Relaxed structures: Pb5S2Se3

Films of Pb5S2Se3 with (110) faces were cut to different thicknesses. Each has the bulk's composition, and bare surfaces. Indices refer to the conventional cell of the ordered crystal (C2/m). On the cubic axes of the simpler crystal in which S and Se aren't told apart, (110) is of the type {321}. The in-plane lattice was held at the bulk's, and all atoms relaxed.

The (110) surface of Pb5S2Se3 (C2/m), 4.1 Å film, relaxed in PBE:
10
Lattice="7.517 -0.0092 0 -2.5097 9.3689 0 0 0 16.3028" pbc="T T F"
Pb 4.184 5.263 6.738
S 1.852 1.133 7.026
Pb 0.546 8.039 7.152
Se 5.597 3.016 7.779
Pb 6.889 0.327 8.151
Se 1.876 5.016 8.151
Se -1.845 7.016 8.523
Pb 3.205 1.992 9.151
S 1.899 8.899 9.277
Pb -0.432 4.769 9.565

The (110) surface of Pb5S2Se3 (C2/m), 8.2 Å film, relaxed in PBE:
20
Lattice="7.517 -0.0092 0 -2.5097 9.3689 0 0 0 20.4024" pbc="T T F"
Pb 4.377 5.443 6.687
S 1.941 0.939 6.79
Se 5.632 3.052 7.28
Pb 0.571 7.985 7.539
Se 1.947 4.996 8.096
Pb 7.182 0.579 8.21
Pb 3.182 2.362 8.802
Se 5.631 7.022 8.777
Pb -0.507 4.294 9.742
S 1.896 8.944 9.817
S 0.6 1.76 10.585
Pb 3.003 6.41 10.66
Se 4.382 3.673 11.626
Pb -0.686 8.342 11.6
Pb 5.34 0.747 12.193
Se 0.549 5.708 12.307
Pb 1.925 2.719 12.863
Se 4.381 7.642 13.123
S 3.064 0.396 13.612
Pb 5.636 5.251 13.715

The (110) surface of Pb5S2Se3 (C2/m), 12.3 Å film, relaxed in PBE:
30
Lattice="7.517 -0.0092 0 -2.5097 9.3689 0 0 0 24.5019" pbc="T T F"
Pb 4.407 5.495 6.735
S 1.86 0.924 6.787
Se 5.612 3.047 7.266
Pb 0.616 8.027 7.536
Se 1.977 5.039 8.06
Pb 7.133 0.528 8.176
Pb 3.159 2.364 8.819
Se -1.789 7.031 8.895
Pb -0.624 4.232 9.723
S 1.764 8.976 9.878
S 0.551 1.615 10.59
Pb 3.051 6.374 10.592
Se 4.421 3.694 11.437
Pb -0.597 8.414 11.526
Pb 5.634 0.999 12.251
Se 0.62 5.688 12.251
Pb 1.838 2.962 12.975
Se 4.336 7.673 13.065
S 3.199 0.393 13.912
Pb 5.706 4.992 13.91
S -0.523 2.4 14.624
Pb 1.865 7.144 14.779
Se 3.029 4.345 15.607
Pb -1.919 9.012 15.683
Pb 4.134 1.47 16.326
Se -0.736 6.337 16.441
Pb 0.624 3.349 16.966
Se 3.145 8.32 17.236
S 1.89 1.083 17.715
Pb 4.351 5.872 17.767

The (110) surface of Pb5S2Se3 (C2/m), 16.4 Å film, relaxed in PBE:
40
Lattice="7.517 -0.0092 0 -2.5097 9.3689 0 0 0 28.6014" pbc="T T F"
Pb 4.416 5.495 6.714
S 1.861 0.953 6.773
Se 5.574 3.038 7.266
Pb 0.604 8.05 7.492
Se 1.978 5.063 8.095
Pb 7.104 0.5 8.152
Pb 3.131 2.355 8.815
Se -1.784 7.019 8.839
Pb -0.612 4.216 9.714
S 1.788 8.984 9.838
S 0.479 1.589 10.544
Pb 3.023 6.388 10.541
Se 4.412 3.698 11.45
Pb -0.541 8.449 11.527
Pb 5.628 1.035 12.228
Se 0.625 5.703 12.193
Pb 1.889 2.973 13.091
Se 4.422 7.716 13.143
S 3.114 0.37 13.899
Pb 5.626 4.989 13.875
S 6.897 2.3 14.703
Pb 1.876 7.05 14.727
Se 3.08 4.323 15.458
Pb -1.905 9.075 15.51
Pb 4.384 1.635 16.373
Se -0.641 6.345 16.409
Pb 0.525 3.599 17.075
Se 3.09 8.341 17.151
S 2.015 1.09 18.057
Pb 4.478 5.651 18.061
S 5.714 3.055 18.763
Pb 0.597 7.832 18.888
Pb 6.881 0.315 19.787
Se 1.768 5.03 19.763
Pb 2.907 2.17 20.449
Se 5.524 6.976 20.507
Pb -0.62 3.998 21.109
Se 1.928 9.001 21.335
S 0.633 1.726 21.828
Pb 3.086 6.544 21.888
